Relaxed structures: Na3InP2O8

In Na3InP2O8, one P atom in 8 was replaced by Si, Ge or Sn. All runs used one cell of 56 atoms, in which the atoms and the lattice relaxed.

Na3InP2O8 (C2/m), relaxed in HSE06:
{"group": "C2/m", "cell": {"a": 8.669, "b": 5.482, "c": 7.054, "beta": 90.32}, "sites": [["In", "2c", 0, 0, 0.5], ["Na", "2a", 0, 0, 0], ["Na", "4i", 0.1883, 0.5, 0.2153], ["O", "4i", 0.2431, 0, 0.4541], ["O", "4i", 0.2493, 0.5, 0.9014], ["O", "8j", 0.0469, 0.2711, 0.7188], ["P", "4i", 0.154, 0.5, 0.7222]]}

Na3InP2O8 (C2/m), relaxed in r2SCAN+D3(BJ)-ATM:
{"group": "C2/m", "cell": {"a": 8.603, "b": 5.448, "c": 6.992, "beta": 90.04}, "sites": [["In", "2c", 0, 0, 0.5], ["Na", "2a", 0, 0, 0], ["Na", "4i", 0.1902, 0.5, 0.2144], ["O", "4i", 0.2463, 0, 0.4582], ["O", "4i", 0.2489, 0, 0.0988], ["O", "8j", 0.0444, 0.2696, 0.7225], ["P", "4i", 0.1526, 0.5, 0.7229]]}

Na3InP2O8 (C2/m), relaxed in r2SCAN0:
{"group": "C2/m", "cell": {"a": 8.584, "b": 5.438, "c": 6.98, "beta": 90.21}, "sites": [["In", "2c", 0, 0, 0.5], ["Na", "2a", 0, 0, 0], ["Na", "4i", 0.1897, 0.5, 0.2149], ["O", "4i", 0.2446, 0, 0.456], ["O", "4i", 0.2499, 0, 0.0988], ["O", "8j", 0.0456, 0.2707, 0.72], ["P", "4i", 0.153, 0.5, 0.7224]]}

Si substituting for P in Na3InP2O8 (C2/m), 1 in 8, spin-polarized, relaxed in HSE06:
56
Lattice="0.0417 5.5021 -7.0362 0.0417 -5.5021 -7.0362 -8.7169 -5.5021 0.0257" pbc="T T T"
O -4.672 -4.155 -12.11
O -0.314 -1.505 -12.082
O -6.634 -5.502 -10.884
O -2.151 -2.738 -10.86
In -4.266 -2.752 -10.559
In -8.652 -5.502 -10.496
O -2.031 0 -10.232
O -6.368 -2.71 -10.09
P -2.983 -5.502 -8.989
O -3.912 -4.248 -9.006
O -8.298 -1.481 -9.018
O -3.862 -1.254 -9.02
P -2.935 0 -8.989
O -3.862 1.254 -9.02
P -7.334 -8.301 -8.898
O -8.213 -7.014 -8.921
O -8.213 -3.99 -8.921
P -7.334 -2.703 -8.898
Na -5.897 0 -8.757
Na -5.97 -5.502 -8.636
Na -1.589 -2.746 -8.535
Na -1.589 2.746 -8.535
O -2.144 -5.502 -7.739
O -2.111 0 -7.73
O -6.585 -8.41 -7.588
O -6.585 -2.594 -7.588
Na -4.343 -8.249 -7.015
Na -8.65 -5.502 -7.008
Na -4.343 -2.755 -7.015
O -6.375 0 -6.523
O -6.438 -5.502 -6.421
O -2.145 -2.797 -6.334
O -2.145 2.797 -6.334
Na -2.696 -5.502 -5.528
Na -2.69 0 -5.541
Na -7.048 -8.171 -5.364
Na -7.048 -2.834 -5.364
P -5.677 -5.502 -5.121
P -1.31 -2.765 -5.081
O -0.408 -1.488 -5.079
O -4.714 -1.347 -5.074
O -0.408 1.488 -5.079
P -1.31 2.765 -5.081
O -4.757 -6.754 -5.045
O -4.757 -4.251 -5.045
O -0.356 -3.998 -5.045
Si -5.601 0 -5.017
O -6.648 -5.502 -3.929
O -2.193 -2.764 -3.824
In -4.308 -2.75 -3.523
In -0.038 0 -3.536
O -2.144 0 -3.212
O -6.41 -2.792 -3.054
O -8.34 -4.021 -1.982
O -3.954 -1.255 -1.97
Na -0.02 0 -0.024

Si substituting for P in Na3InP2O8 (C2/m), 1 in 8, spin-polarized, relaxed in PBEsol:
56
Lattice="0.0352 5.4871 -7.0406 0.0352 -5.4871 -7.0406 -8.7081 -5.4871 0.0177" pbc="T T T"
O -4.654 -4.146 -12.118
O -0.32 -1.487 -12.109
O -6.608 -5.487 -10.841
O -2.143 -2.736 -10.842
In -4.274 -2.75 -10.571
In -8.65 -5.487 -10.525
O -2.057 0 -10.271
O -6.402 -2.722 -10.161
P -2.975 -5.487 -8.994
O -3.912 -4.223 -8.992
O -8.301 -1.468 -9.012
O -3.889 -1.263 -9.022
P -2.952 0 -9.008
O -3.889 1.263 -9.022
P -7.345 -8.263 -8.939
O -8.252 -6.983 -8.936
O -8.252 -3.992 -8.936
P -7.345 -2.712 -8.939
Na -5.92 0 -8.673
Na -5.957 -5.487 -8.62
Na -1.606 -2.748 -8.536
Na -1.606 2.748 -8.536
O -2.119 -5.487 -7.743
O -2.118 0 -7.741
O -6.559 -8.335 -7.633
O -6.559 -2.639 -7.633
Na -8.662 -5.487 -7.019
Na -4.341 -2.718 -7.022
Na -8.655 0 -7.029
Na -4.341 2.718 -7.022
O -6.429 0 -6.494
O -6.47 -5.487 -6.406
O -2.161 -2.774 -6.337
O -2.161 2.774 -6.337
Na -2.692 -5.487 -5.54
Na -2.706 0 -5.542
Na -7.037 -8.212 -5.412
Na -7.037 -2.762 -5.412
O -4.742 -6.747 -5.071
P -5.674 -5.487 -5.112
O -4.742 -4.227 -5.071
O -0.356 -4 -5.068
P -1.31 -2.752 -5.082
O -0.386 -1.476 -5.094
O -4.689 -1.341 -5.078
Si -5.634 0 -5.062
O -0.386 1.476 -5.094
P -1.31 2.752 -5.082
O -6.611 -5.487 -3.879
O -2.178 -2.751 -3.801
In -4.309 -2.737 -3.53
In -0.024 0 -3.54
O -2.142 0 -3.234
O -6.437 -2.766 -3.12
O -8.336 -4.019 -1.971
O -3.947 -1.264 -1.951

Si substituting for P in Na3InP2O8 (C2/m), 1 in 8, spin-polarized, relaxed in r2SCAN:
56
Lattice="0.0336 5.4826 -7.0095 0.0336 -5.4826 -7.0095 -8.6802 -5.4826 0.0157" pbc="T T T"
O -4.65 -4.141 -12.081
O -0.314 -1.493 -12.053
O -6.602 -5.483 -10.836
O -2.132 -2.731 -10.801
In -4.256 -2.744 -10.524
In 0.051 0 -10.483
O -2.056 0 -10.218
O -6.369 -2.704 -10.076
P -2.982 -5.483 -8.953
O -3.915 -4.225 -8.955
O -8.289 -1.471 -8.978
O -3.872 -1.256 -8.974
P -2.941 0 -8.957
O -3.872 1.256 -8.974
P -7.324 -8.27 -8.873
O -8.205 -6.982 -8.88
O -8.205 -3.984 -8.88
P -7.324 -2.695 -8.873
Na -5.898 0 -8.703
Na -5.96 -5.483 -8.611
Na -1.607 -2.739 -8.498
Na -1.607 2.739 -8.498
O -2.122 -5.483 -7.716
O -2.098 0 -7.707
O -6.559 -8.376 -7.565
O -6.559 -2.589 -7.565
Na -4.335 -8.229 -6.997
Na -8.622 -5.483 -6.988
Na -4.335 -2.736 -6.997
O -6.37 0 -6.507
O -6.428 -5.483 -6.407
O -2.158 -2.787 -6.309
O -2.158 2.787 -6.309
Na -2.679 -5.483 -5.518
Na -2.681 0 -5.526
Na -7.01 -8.157 -5.353
Na -7.01 -2.808 -5.353
P -5.653 -5.483 -5.112
P -1.304 -2.754 -5.067
O -0.396 -1.477 -5.079
O -4.684 -1.342 -5.072
O -0.396 1.477 -5.079
P -1.304 2.754 -5.067
O -4.729 -6.736 -5.048
O -4.729 -4.229 -5.048
O -0.347 -3.99 -5.044
Si -5.592 0 -5.033
O -6.608 -5.483 -3.904
O -2.166 -2.752 -3.792
In -4.29 -2.739 -3.515
In -0.043 0 -3.525
O -2.158 0 -3.222
O -6.402 -2.778 -3.066
O -8.323 -4.012 -1.969
O -3.948 -1.257 -1.945
Na -8.677 -5.483 0.002

Si substituting for P in Na3InP2O8 (C2/m), 1 in 8, spin-polarized, relaxed in r2SCAN+D3(BJ)-ATM:
56
Lattice="0.0278 5.4648 -6.9808 0.0278 -5.4648 -6.9808 -8.6475 -5.4648 0.0087" pbc="T T T"
O -4.636 -4.125 -12.044
O -0.313 -1.485 -12.011
O -6.579 -5.465 -10.79
O -2.124 -2.722 -10.751
In -4.247 -2.735 -10.486
In 0.041 0 -10.438
O -2.065 0 -10.186
O -6.358 -2.695 -10.045
P -2.983 -5.465 -8.916
O -3.915 -4.209 -8.912
O -8.273 -1.464 -8.942
O -3.871 -1.255 -8.932
P -2.942 0 -8.921
O -3.871 1.255 -8.932
P -7.308 -8.244 -8.839
O -8.188 -6.956 -8.842
O -8.188 -3.973 -8.842
P -7.308 -2.685 -8.839
Na -5.889 0 -8.672
Na -5.948 -5.465 -8.58
Na -1.611 -2.728 -8.462
Na -1.611 2.728 -8.462
O -2.115 -5.465 -7.685
O -2.092 0 -7.677
O -6.538 -8.353 -7.535
O -6.538 -2.577 -7.535
Na -4.324 -8.2 -6.974
Na -8.594 -5.465 -6.964
Na -4.324 -2.73 -6.974
O -6.358 0 -6.489
O -6.41 -5.465 -6.39
O -2.159 -2.781 -6.286
O -2.159 2.781 -6.286
Na -2.669 -5.465 -5.5
Na -2.673 0 -5.509
Na -6.982 -8.132 -5.338
Na -6.982 -2.798 -5.338
P -5.631 -5.465 -5.099
O -0.392 -1.47 -5.068
O -4.664 -1.34 -5.063
O -0.392 1.47 -5.068
O -4.707 -6.717 -5.038
O -4.707 -4.213 -5.038
O -0.341 -3.98 -5.031
P -1.298 -2.746 -5.049
Si -5.572 0 -5.021
P -1.298 2.746 -5.049
O -6.582 -5.465 -3.888
O -2.152 -2.743 -3.77
In -4.275 -2.729 -3.505
In -0.048 0 -3.511
O -2.162 0 -3.219
O -6.386 -2.769 -3.064
O -8.301 -4.001 -1.961
O -3.943 -1.256 -1.932
Na -8.644 -5.465 -0.003

Si substituting for P in Na3InP2O8 (C2/m), 1 in 8, spin-polarized, relaxed in r2SCAN0:
56
Lattice="0.0349 5.457 -6.9658 0.0349 -5.457 -6.9658 -8.6316 -5.457 0.0175" pbc="T T T"
O -4.627 -4.118 -12.005
O -0.307 -1.489 -11.966
O -6.567 -5.457 -10.775
O -2.126 -2.715 -10.741
In -4.232 -2.731 -10.459
In -8.579 -5.457 -10.394
O -2.035 0 -10.145
O -6.323 -2.687 -10.002
P -2.971 -5.457 -8.9
O -3.894 -4.21 -8.911
O -8.237 -1.467 -8.929
O -3.845 -1.246 -8.926
P -2.923 0 -8.901
O -3.845 1.246 -8.926
P -7.277 -8.233 -8.81
O -8.15 -6.952 -8.831
O -8.15 -3.962 -8.831
P -7.277 -2.681 -8.81
Na -5.86 0 -8.678
Na -5.931 -5.457 -8.555
Na -1.592 -2.721 -8.448
Na -1.592 2.721 -8.448
O -2.124 -5.457 -7.666
O -2.089 0 -7.658
O -6.522 -8.345 -7.513
O -6.522 -2.569 -7.513
Na -4.307 -8.179 -6.952
Na -4.307 -2.735 -6.952
Na -8.571 -5.457 -6.944
O -6.33 0 -6.472
O -6.384 -5.457 -6.368
O -2.136 -2.781 -6.27
O -2.136 2.781 -6.27
Na -2.665 -5.457 -5.478
Na -2.658 0 -5.49
Na -6.97 -8.088 -5.313
Na -6.97 -2.826 -5.313
P -5.619 -5.457 -5.08
O -4.705 -6.701 -5.006
O -4.705 -4.213 -5.006
O -0.342 -3.968 -5
P -1.293 -2.744 -5.032
O -0.4 -1.472 -5.038
O -4.662 -1.339 -5.04
Si -5.539 0 -4.975
O -0.4 1.472 -5.038
P -1.293 2.744 -5.032
O -6.582 -5.457 -3.892
O -2.161 -2.742 -3.775
In -4.267 -2.726 -3.493
In -0.045 0 -3.499
O -2.142 0 -3.194
O -6.358 -2.77 -3.036
O -8.272 -3.99 -1.963
O -3.929 -1.247 -1.945
Na -0.024 0 -0.021

Ge substituting for P in Na3InP2O8 (C2/m), 1 in 8, spin-polarized, relaxed in HSE06:
56
Lattice="0.0422 5.5242 -7.0448 0.0422 -5.5242 -7.0448 -8.749 -5.5242 0.0263" pbc="T T T"
O -4.613 -4.091 -12.171
O -0.296 -1.519 -12.073
O -2.152 -2.738 -10.867
O -6.684 -5.524 -10.792
In -4.273 -2.749 -10.569
In 0.044 0 -10.514
O -2.045 0 -10.245
O -6.387 -2.713 -10.093
P -3.004 -5.524 -9.007
O -3.933 -4.269 -9.032
O -8.328 -1.486 -9.036
O -3.872 -1.254 -9.029
P -2.945 0 -8.997
O -3.872 1.254 -9.029
P -7.362 -8.341 -8.905
O -8.244 -7.056 -8.917
O -8.244 -3.992 -8.917
P -7.362 -2.707 -8.905
Na -5.912 0 -8.817
Na -5.988 -5.524 -8.619
Na -1.583 -2.76 -8.543
Na -1.583 2.76 -8.543
O -2.18 -5.524 -7.747
O -2.114 0 -7.741
O -6.614 -8.457 -7.591
O -6.614 -2.592 -7.591
Na -0.03 -5.524 -7.08
Na -4.346 -8.256 -7.033
Na -8.682 -5.524 -7.017
Na -4.346 -2.792 -7.033
O -6.499 0 -6.635
O -6.464 -5.524 -6.427
O -2.132 -2.841 -6.338
O -2.132 2.841 -6.338
Na -2.722 -5.524 -5.531
Na -2.667 0 -5.544
Na -7.082 -8.156 -5.371
Na -7.082 -2.892 -5.371
P -5.704 -5.524 -5.125
P -1.309 -2.784 -5.078
O -0.424 -1.492 -5.082
O -4.655 -1.433 -5.126
O -0.424 1.492 -5.082
P -1.309 2.784 -5.078
O -4.783 -6.772 -5.044
O -4.783 -4.276 -5.044
O -0.339 -4.005 -5.028
Ge -5.622 0 -5.04
O -6.688 -5.524 -3.944
O -2.194 -2.787 -3.822
In -4.315 -2.775 -3.524
In -0.045 0 -3.537
O -2.152 0 -3.211
O -6.429 -2.811 -3.048
O -8.37 -4.038 -1.991
O -3.975 -1.255 -1.987

Ge substituting for P in Na3InP2O8 (C2/m), 1 in 8, spin-polarized, relaxed in PBEsol:
56
Lattice="0.0365 5.5084 -7.0506 0.0365 -5.5084 -7.0506 -8.7425 -5.5084 0.0193" pbc="T T T"
O -4.594 -4.081 -12.183
O -0.295 -1.504 -12.1
O -6.662 -5.508 -10.758
O -2.139 -2.735 -10.85
In -4.276 -2.752 -10.584
In 0.04 0 -10.538
O -2.066 0 -10.286
O -6.415 -2.718 -10.151
P -2.995 -5.508 -9.01
O -3.932 -4.243 -9.011
O -8.339 -1.474 -9.034
O -3.894 -1.264 -9.036
P -2.957 0 -9.019
O -3.894 1.264 -9.036
P -7.377 -8.306 -8.944
O -8.278 -7.023 -8.928
O -8.278 -3.994 -8.928
P -7.377 -2.711 -8.944
Na -5.926 0 -8.756
Na -5.969 -5.508 -8.608
Na -1.604 -2.761 -8.544
Na -1.604 2.761 -8.544
O -2.147 -5.508 -7.753
O -2.118 0 -7.756
O -6.601 -8.392 -7.625
O -6.601 -2.625 -7.625
Na 0.004 -5.508 -7.065
Na -4.346 -8.262 -7.042
Na -8.695 -5.508 -7.027
Na -4.346 -2.755 -7.042
O -6.529 0 -6.624
O -6.494 -5.508 -6.419
O -2.15 -2.826 -6.34
O -2.15 2.826 -6.34
Na -2.723 -5.508 -5.547
Na -2.693 0 -5.549
Na -7.068 -8.186 -5.403
Na -7.068 -2.831 -5.403
O -4.773 -6.765 -5.069
P -5.704 -5.508 -5.12
O -4.773 -4.252 -5.069
P -1.309 -2.773 -5.08
O -0.406 -1.478 -5.103
O -4.631 -1.428 -5.133
Ge -5.659 0 -5.089
O -0.406 1.478 -5.103
P -1.309 2.773 -5.08
O -0.332 -4.004 -5.05
O -6.662 -5.508 -3.903
O -2.176 -2.773 -3.799
In -4.313 -2.756 -3.533
In -0.04 0 -3.547
O -2.156 0 -3.235
O -6.451 -2.791 -3.101
O -8.376 -4.034 -1.984
O -3.969 -1.265 -1.961

Ge substituting for P in Na3InP2O8 (C2/m), 1 in 8, spin-polarized, relaxed in r2SCAN:
56
Lattice="0.0349 5.5026 -7.0185 0.0349 -5.5026 -7.0185 -8.7142 -5.5026 0.0173" pbc="T T T"
O -4.592 -4.074 -12.145
O -0.292 -1.507 -12.042
O -6.654 -5.503 -10.753
O -2.132 -2.73 -10.809
In -4.262 -2.743 -10.536
In 0.033 0 -10.474
O -2.066 0 -10.23
O -6.383 -2.7 -10.067
P -3.004 -5.503 -8.971
O -3.936 -4.245 -8.978
O -8.325 -1.476 -8.998
O -3.877 -1.257 -8.983
P -2.948 0 -8.965
O -3.877 1.257 -8.983
P -7.353 -8.312 -8.874
O -8.229 -7.02 -8.87
O -8.229 -3.985 -8.87
P -7.353 -2.693 -8.874
Na -5.904 0 -8.78
Na -5.976 -5.503 -8.601
Na -1.602 -2.749 -8.506
Na -1.602 2.749 -8.506
O -2.156 -5.503 -7.725
O -2.098 0 -7.719
O -6.595 -8.433 -7.558
O -6.595 -2.573 -7.558
Na -4.339 -8.226 -7.016
Na -8.653 -5.503 -6.993
Na -0.017 -5.503 -7.042
Na -4.339 -2.779 -7.016
O -6.485 0 -6.635
O -6.448 -5.503 -6.42
O -2.146 -2.836 -6.313
O -2.146 2.836 -6.313
Na -2.705 -5.503 -5.521
Na -2.665 0 -5.531
Na -7.043 -8.143 -5.348
Na -7.043 -2.862 -5.348
P -5.68 -5.503 -5.12
P -1.302 -2.774 -5.064
O -0.414 -1.48 -5.086
O -4.627 -1.429 -5.126
Ge -5.615 0 -5.063
O -0.414 1.48 -5.086
P -1.302 2.774 -5.064
O -4.756 -6.752 -5.045
O -4.756 -4.253 -5.045
O -0.327 -3.996 -5.024
O -6.657 -5.503 -3.928
O -2.166 -2.772 -3.79
In -4.296 -2.759 -3.517
In -0.056 0 -3.529
O -2.17 0 -3.222
O -6.418 -2.802 -3.049
O -8.36 -4.026 -1.979
O -3.971 -1.258 -1.959

Ge substituting for P in Na3InP2O8 (C2/m), 1 in 8, spin-polarized, relaxed in r2SCAN+D3(BJ)-ATM:
56
Lattice="0.0293 5.4843 -6.9903 0.0293 -5.4843 -6.9903 -8.6815 -5.4843 0.0105" pbc="T T T"
O -4.576 -4.058 -12.107
O -0.291 -1.499 -12.001
O -2.123 -2.721 -10.759
O -6.633 -5.484 -10.711
In -4.252 -2.735 -10.497
In 0.023 0 -10.43
O -2.076 0 -10.199
O -6.372 -2.691 -10.037
O -8.309 -1.469 -8.961
P -3.005 -5.484 -8.934
O -3.937 -4.228 -8.936
O -3.876 -1.256 -8.942
P -2.948 0 -8.929
O -3.876 1.256 -8.942
P -7.336 -8.285 -8.84
O -8.212 -6.994 -8.833
O -8.212 -3.975 -8.833
P -7.336 -2.684 -8.84
Na -5.894 0 -8.75
Na -5.965 -5.484 -8.569
Na -1.607 -2.738 -8.469
Na -1.607 2.738 -8.469
O -2.15 -5.484 -7.695
O -2.091 0 -7.69
O -6.574 -8.406 -7.529
O -6.574 -2.562 -7.529
Na -4.329 -8.197 -6.995
Na -8.625 -5.484 -6.969
Na -0.023 -5.484 -7.01
Na -4.329 -2.772 -6.995
O -6.471 0 -6.619
O -6.431 -5.484 -6.403
O -2.147 -2.831 -6.29
O -2.147 2.831 -6.29
Na -2.696 -5.484 -5.504
Na -2.657 0 -5.514
Na -7.014 -8.113 -5.331
Na -7.014 -2.856 -5.331
P -5.659 -5.484 -5.107
O -0.411 -1.472 -5.075
O -4.605 -1.426 -5.117
Ge -5.596 0 -5.053
O -0.411 1.472 -5.075
O -4.735 -6.732 -5.036
O -4.735 -4.236 -5.036
O -0.32 -3.985 -5.011
P -1.297 -2.766 -5.047
P -1.297 2.766 -5.047
O -6.631 -5.484 -3.913
O -2.153 -2.763 -3.769
In -4.281 -2.749 -3.507
In -0.061 0 -3.515
O -2.174 0 -3.219
O -6.401 -2.794 -3.047
O -8.339 -4.015 -1.97
O -3.966 -1.256 -1.946

Ge substituting for P in Na3InP2O8 (C2/m), 1 in 8, spin-polarized, relaxed in r2SCAN0:
56
Lattice="0.0359 5.48 -6.9777 0.0359 -5.48 -6.9777 -8.6613 -5.48 0.0187" pbc="T T T"
O -4.566 -4.057 -12.067
O -0.288 -1.504 -11.965
O -2.126 -2.715 -10.754
O -6.616 -5.48 -10.692
In -4.238 -2.727 -10.472
In 0.032 0 -10.409
O -2.05 0 -10.163
O -6.339 -2.692 -10.01
P -2.991 -5.48 -8.923
O -3.913 -4.232 -8.942
O -8.261 -1.473 -8.947
O -3.853 -1.247 -8.937
P -2.933 0 -8.913
O -3.853 1.247 -8.937
P -7.301 -8.272 -8.821
O -8.18 -6.995 -8.834
O -8.18 -3.965 -8.834
P -7.301 -2.688 -8.821
Na -5.874 0 -8.736
Na -5.947 -5.48 -8.541
Na -1.584 -2.735 -8.46
Na -1.584 2.735 -8.46
O -2.16 -5.48 -7.678
O -2.091 0 -7.674
O -6.546 -8.383 -7.522
O -6.546 -2.577 -7.522
Na -4.309 -8.187 -6.973
Na -8.601 -5.48 -6.956
Na -0.038 -5.48 -7.007
Na -4.309 -2.773 -6.973
O -6.446 0 -6.581
O -6.41 -5.48 -6.374
O -2.122 -2.824 -6.278
O -2.122 2.824 -6.278
Na -2.69 -5.48 -5.484
Na -2.636 0 -5.497
Na -6.999 -8.076 -5.323
Na -6.999 -2.884 -5.323
P -5.644 -5.48 -5.085
O -4.602 -1.423 -5.09
O -4.729 -6.72 -5.006
O -4.729 -4.24 -5.006
O -0.324 -3.976 -4.987
P -1.291 -2.764 -5.032
O -0.415 -1.477 -5.042
Ge -5.559 0 -5
O -0.415 1.477 -5.042
P -1.291 2.764 -5.032
O -6.619 -5.48 -3.906
O -2.162 -2.765 -3.777
In -4.274 -2.753 -3.495
In -0.051 0 -3.501
O -2.147 0 -3.194
O -6.375 -2.788 -3.033
O -8.297 -4.007 -1.969
O -3.949 -1.248 -1.965

Sn substituting for P in Na3InP2O8 (C2/m), 1 in 8, spin-polarized, relaxed in HSE06:
56
Lattice="0.0416 5.5641 -7.0525 0.0416 -5.5641 -7.0525 -8.8149 -5.5641 0.0255" pbc="T T T"
O -4.527 -4.016 -12.223
O -0.267 -1.549 -12.043
O -2.155 -2.737 -10.864
O -6.807 -5.564 -10.702
In -4.287 -2.749 -10.579
In 0.011 0 -10.485
O -2.068 0 -10.254
O -6.421 -2.722 -10.072
O -3.975 -4.308 -9.064
O -8.393 -1.5 -9.062
P -3.046 -5.564 -9.024
O -3.891 -1.255 -9.038
P -2.965 0 -9.002
O -3.891 1.255 -9.038
P -7.418 -8.416 -8.897
O -8.303 -7.132 -8.889
O -8.303 -3.996 -8.889
P -7.418 -2.712 -8.897
Na -5.929 0 -8.943
Na -6.03 -5.564 -8.622
Na -1.571 -2.781 -8.545
Na -1.571 2.781 -8.545
O -2.127 0 -7.751
O -2.249 -5.564 -7.748
O -6.68 -8.549 -7.573
O -6.68 -2.579 -7.573
Na -0.108 -5.564 -7.102
Na -4.361 -8.261 -7.049
Na -8.743 -5.564 -7.03
Na -4.361 -2.867 -7.049
O -6.68 0 -6.871
O -6.503 -5.564 -6.454
O -2.114 -2.92 -6.335
O -2.114 2.92 -6.335
Na -2.77 -5.564 -5.528
Na -2.623 0 -5.534
Na -7.165 -8.12 -5.362
Na -7.165 -3.009 -5.362
O -4.569 -1.549 -5.17
P -5.759 -5.564 -5.143
P -1.308 -2.819 -5.066
O -0.459 -1.498 -5.082
Sn -5.696 0 -5.137
O -0.459 1.498 -5.082
P -1.308 2.819 -5.066
O -4.842 -6.807 -5.039
O -4.842 -4.321 -5.039
O -0.309 -4.015 -4.99
O -6.779 -5.564 -3.991
O -2.197 -2.827 -3.811
In -4.328 -2.815 -3.526
In -0.063 0 -3.531
O -2.168 0 -3.201
O -6.463 -2.843 -3.02
O -8.435 -4.064 -2.009
O -4.016 -1.256 -2.012

Sn substituting for P in Na3InP2O8 (C2/m), 1 in 8, spin-polarized, relaxed in PBEsol:
56
Lattice="0.0395 5.5437 -7.056 0.0395 -5.5437 -7.056 -8.8155 -5.5437 0.0228" pbc="T T T"
O -4.508 -4.007 -12.236
O -0.251 -1.538 -12.057
O -2.137 -2.733 -10.838
O -6.79 -5.544 -10.688
In -4.281 -2.755 -10.59
In 0.015 0 -10.498
O -2.077 0 -10.293
O -6.432 -2.705 -10.089
O -8.426 -1.489 -9.064
P -3.038 -5.544 -9.024
O -3.978 -4.278 -9.035
O -3.897 -1.265 -9.038
P -2.962 0 -9.018
O -3.897 1.265 -9.038
P -7.437 -8.389 -8.912
O -8.314 -7.091 -8.877
O -8.314 -3.997 -8.877
P -7.437 -2.698 -8.912
Na -5.92 0 -8.941
Na -6.013 -5.544 -8.629
Na -1.593 -2.776 -8.533
Na -1.593 2.776 -8.533
O -2.205 -5.544 -7.758
O -2.11 0 -7.763
O -6.696 -8.521 -7.567
O -6.696 -2.566 -7.567
Na -4.369 -8.25 -7.057
Na -0.068 -5.544 -7.09
Na -4.369 -2.837 -7.057
Na -8.749 -5.544 -7.026
O -6.677 0 -6.91
O -6.518 -5.544 -6.469
O -2.142 -2.926 -6.329
O -2.142 2.926 -6.329
Na -2.772 -5.544 -5.548
Na -2.655 0 -5.544
Na -7.161 -8.116 -5.349
Na -7.161 -2.972 -5.349
O -4.548 -1.537 -5.18
Sn -5.735 0 -5.195
O -4.838 -6.796 -5.057
P -5.764 -5.544 -5.148
O -4.838 -4.291 -5.057
P -1.311 -2.81 -5.065
O -0.455 -1.479 -5.112
O -0.455 1.479 -5.112
P -1.311 2.81 -5.065
O -0.29 -4.005 -5.001
O -6.782 -5.544 -3.979
O -2.176 -2.811 -3.782
In -4.32 -2.789 -3.534
In -0.077 0 -3.546
O -2.189 0 -3.233
O -6.471 -2.839 -3.033
O -8.465 -4.054 -2.008
O -4.017 -1.265 -1.979

Sn substituting for P in Na3InP2O8 (C2/m), 1 in 8, spin-polarized, relaxed in r2SCAN:
56
Lattice="0.0345 5.5389 -7.0282 0.0345 -5.5389 -7.0282 -8.786 -5.5389 0.0167" pbc="T T T"
O -4.503 -4 -12.201
O -0.258 -1.539 -12.011
O -2.137 -2.729 -10.807
O -6.78 -5.539 -10.682
In -4.276 -2.747 -10.547
In 0.004 0 -10.445
O -2.086 0 -10.243
O -6.414 -2.695 -10.035
P -3.051 -5.539 -8.99
O -3.983 -4.281 -9.01
O -8.404 -1.492 -9.027
O -3.89 -1.259 -8.992
P -2.962 0 -8.971
O -3.89 1.259 -8.992
P -7.415 -8.386 -8.86
P -7.415 -2.692 -8.86
Na -5.909 0 -8.944
O -8.283 -7.088 -8.843
O -8.283 -3.99 -8.843
Na -6.022 -5.539 -8.618
Na -1.594 -2.763 -8.506
Na -1.594 2.763 -8.506
O -2.225 -5.539 -7.729
O -2.101 0 -7.732
O -6.678 -8.527 -7.528
O -6.678 -2.551 -7.528
Na -0.099 -5.539 -7.065
Na -4.361 -8.219 -7.035
Na -8.713 -5.539 -7.003
Na -4.361 -2.858 -7.035
O -6.664 0 -6.909
O -6.48 -5.539 -6.462
O -2.133 -2.927 -6.31
O -2.133 2.927 -6.31
Na -2.757 -5.539 -5.519
Na -2.627 0 -5.524
Na -7.134 -8.09 -5.321
Na -7.134 -2.988 -5.321
O -4.538 -1.539 -5.173
Sn -5.698 0 -5.184
P -5.741 -5.539 -5.144
P -1.305 -2.809 -5.053
O -0.459 -1.482 -5.092
O -0.459 1.482 -5.092
P -1.305 2.809 -5.053
O -4.822 -6.784 -5.036
O -4.822 -4.294 -5.036
O -0.293 -4 -4.983
O -6.768 -5.539 -3.994
O -2.171 -2.81 -3.779
In -4.31 -2.792 -3.519
In -0.084 0 -3.524
O -2.194 0 -3.216
O -6.449 -2.844 -3.007
O -8.438 -4.047 -1.999
O -4.018 -1.258 -1.982

Sn substituting for P in Na3InP2O8 (C2/m), 1 in 8, spin-polarized, relaxed in r2SCAN+D3(BJ)-ATM:
56
Lattice="0.029 5.5197 -6.9983 0.029 -5.5197 -6.9983 -8.7542 -5.5197 0.0099" pbc="T T T"
O -4.486 -3.987 -12.161
O -0.257 -1.53 -11.965
O -2.13 -2.719 -10.756
O -6.758 -5.52 -10.641
In -4.267 -2.739 -10.507
In -0.003 0 -10.396
O -2.093 0 -10.207
O -6.402 -2.683 -10
P -3.051 -5.52 -8.95
O -3.984 -4.263 -8.966
O -8.39 -1.486 -8.989
O -3.887 -1.258 -8.948
Na -5.895 0 -8.916
P -2.961 0 -8.932
O -3.887 1.258 -8.948
P -7.398 -8.358 -8.823
O -8.263 -7.06 -8.802
O -8.263 -3.979 -8.802
P -7.398 -2.681 -8.823
Na -6.009 -5.52 -8.588
Na -1.599 -2.75 -8.468
Na -1.599 2.75 -8.468
O -2.22 -5.52 -7.696
O -2.093 0 -7.699
O -6.657 -8.503 -7.494
O -6.657 -2.536 -7.494
Na -4.351 -8.185 -7.012
Na -8.685 -5.52 -6.976
Na -0.108 -5.52 -7.028
Na -4.351 -2.854 -7.012
O -6.653 0 -6.894
O -6.461 -5.52 -6.448
O -2.133 -2.923 -6.286
O -2.133 2.923 -6.286
Na -2.748 -5.52 -5.499
Na -2.62 0 -5.506
Na -7.108 -8.064 -5.301
Na -7.108 -2.976 -5.301
O -4.515 -1.533 -5.162
Sn -5.68 0 -5.178
P -5.721 -5.52 -5.133
O -0.456 -1.475 -5.079
O -0.456 1.475 -5.079
O -4.801 -6.763 -5.026
O -4.801 -4.276 -5.026
O -0.286 -3.989 -4.967
P -1.3 -2.801 -5.035
P -1.3 2.801 -5.035
O -6.746 -5.52 -3.983
O -2.159 -2.801 -3.758
In -4.296 -2.781 -3.509
In -0.09 0 -3.508
O -2.198 0 -3.211
O -6.431 -2.836 -3.002
O -8.419 -4.034 -1.99
O -4.013 -1.257 -1.968
